Relaxed structures: CoGa4Al

One point defect at a time was put into CoGa4Al: Ga-on-Al antisite; Al-on-Ga antisite. The perfect cell has 24 atoms. Its lattice was held, and the atoms relaxed.

A neutral Ga-on-Al antisite in CoGa4Al (I4/mcm), 24-atom cell, relaxed in r2SCAN:
{"group": "P4/m", "cell": {"a": 6.274, "c": 9.346}, "sites": [["Al", "1b", 0, 0, 0.5], ["Al", "1c", 0.5, 0.5, 0], ["Al", "1d", 0.5, 0.5, 0.5], ["Co", "2g", 0, 0, 0.2498], ["Co", "2h", 0.5, 0.5, 0.2508], ["Ga", "1a", 0, 0, 0], ["Ga", "8l", 0.1555, 0.3478, 0.1448], ["Ga", "8l", 0.1556, 0.6567, 0.3565]]}

A neutral Ga-on-Al antisite in CoGa4Al (I4/mcm), 24-atom cell, relaxed in PBEsol:
{"group": "P4/m", "cell": {"a": 6.21, "c": 9.45}, "sites": [["Al", "1b", 0, 0, 0.5], ["Al", "1c", 0.5, 0.5, 0], ["Al", "1d", 0.5, 0.5, 0.5], ["Co", "2g", 0, 0, 0.2498], ["Co", "2h", 0.5, 0.5, 0.2509], ["Ga", "1a", 0, 0, 0], ["Ga", "8l", 0.1549, 0.6558, 0.357], ["Ga", "8l", 0.1552, 0.3476, 0.1438]]}

A neutral Al-on-Ga antisite in CoGa4Al (I4/mcm), 24-atom cell, relaxed in r2SCAN:
24
Lattice="0 6.2743 0 6.2743 0 0 0 0 -9.3462" pbc="T T T"
Ga 2.154 0.971 -8.017
Ga 5.283 2.146 -7.981
Al 0.977 4.114 -7.951
Ga 4.108 5.292 -8.017
Co 3.109 3.145 -7.016
Co 0.007 6.246 -7.016
Ga 4.092 0.955 -6.016
Ga 0.974 2.159 -6.025
Ga 5.296 4.112 -6.025
Ga 2.178 5.315 -5.998
Al 6.272 0.017 -4.679
Al 3.154 3.135 -4.679
Ga 4.124 0.987 -3.322
Ga 0.98 2.18 -3.333
Ga 5.317 4.117 -3.333
Ga 2.145 5.283 -3.317
Co 6.27 0.017 -2.344
Co 3.155 3.132 -2.344
Ga 2.16 0.975 -1.363
Ga 4.112 5.297 -1.363
Ga 5.312 2.175 -1.337
Ga 0.979 4.116 -1.314
Al 6.269 -0.001 -0.008
Al 3.137 3.132 -0.008

A neutral Al-on-Ga antisite in CoGa4Al (I4/mcm), 24-atom cell, relaxed in PBEsol:
24
Lattice="0 6.2097 0 6.2097 0 0 0 0 -9.4498" pbc="T T T"
Ga 2.137 0.958 -8.108
Ga 5.237 2.132 -8.081
Ga 4.063 5.242 -8.108
Al 0.966 4.071 -8.049
Co 3.081 3.11 -7.093
Co 0.006 6.185 -7.093
Ga 4.052 0.947 -6.08
Ga 0.961 2.139 -6.084
Ga 5.244 4.066 -6.084
Ga 2.157 5.262 -6.06
Al 6.207 0.014 -4.73
Al 3.119 3.102 -4.73
Ga 4.069 0.965 -3.37
Ga 0.969 2.156 -3.373
Ga 5.26 4.074 -3.373
Ga 2.13 5.235 -3.365
Co 6.205 0.014 -2.369
Co 3.119 3.1 -2.369
Ga 2.142 0.959 -1.366
Ga 5.258 2.153 -1.356
Ga 4.064 5.247 -1.366
Ga 0.97 4.075 -1.328
Al 6.203 0.004 -0.007
Al 3.109 3.098 -0.007
